Relaxed structures: Hf2NbTiO8

A uniaxial stress strained Hf2NbTiO8 along [001]. Positive strain is tensile. The atoms and the rest of the lattice relaxed, so that the only stress is the imposed one.

Hf2NbTiO8 (P-42m), -1.6% uniaxial strain along [001], spin-polarized, relaxed in PBE (VASP):
{"group": "P-42m", "cell": {"a": 5.111, "c": 4.932}, "sites": [["Hf", "2f", 0, 0.5, 0.5], ["Nb", "1d", 0.5, 0.5, 0], ["O", "4n", 0.2026, 0.2026, 0.7649], ["O", "4n", 0.3023, 0.3023, 0.2818], ["Ti", "1a", 0, 0, 0]]}

Hf2NbTiO8 (P-42m), -0.8% uniaxial strain along [001], spin-polarized, relaxed in PBE (VASP):
{"group": "P-42m", "cell": {"a": 5.1, "c": 4.972}, "sites": [["Hf", "2f", 0, 0.5, 0.5], ["Nb", "1d", 0.5, 0.5, 0], ["O", "4n", 0.2029, 0.2029, 0.766], ["O", "4n", 0.3022, 0.3022, 0.2825], ["Ti", "1a", 0, 0, 0]]}

Hf2NbTiO8 (P-42m), +0.8% uniaxial strain along [001], spin-polarized, relaxed in PBE (VASP):
{"group": "P-42m", "cell": {"a": 5.078, "c": 5.052}, "sites": [["Hf", "2f", 0, 0.5, 0.5], ["Nb", "1d", 0.5, 0.5, 0], ["O", "4n", 0.2034, 0.2034, 0.7683], ["O", "4n", 0.3023, 0.3023, 0.2839], ["Ti", "1a", 0, 0, 0]]}

Hf2NbTiO8 (P-42m), +1.6% uniaxial strain along [001], spin-polarized, relaxed in PBE (VASP):
{"group": "P-42m", "cell": {"a": 5.068, "c": 5.092}, "sites": [["Hf", "2f", 0, 0.5, 0.5], ["Nb", "1d", 0.5, 0.5, 0], ["O", "4n", 0.2038, 0.2038, 0.7697], ["O", "4n", 0.3023, 0.3023, 0.2848], ["Ti", "1a", 0, 0, 0]]}

Hf2NbTiO8 (P-42m), +1.6% uniaxial strain along [001], other dimensions held, spin-polarized, relaxed in PBE (VASP):
{"group": "P-42m", "cell": {"a": 5.089, "c": 5.092}, "sites": [["Hf", "2f", 0, 0.5, 0.5], ["Nb", "1d", 0.5, 0.5, 0], ["O", "4n", 0.2029, 0.2029, 0.7689], ["O", "4n", 0.303, 0.303, 0.2847], ["Ti", "1a", 0, 0, 0]]}
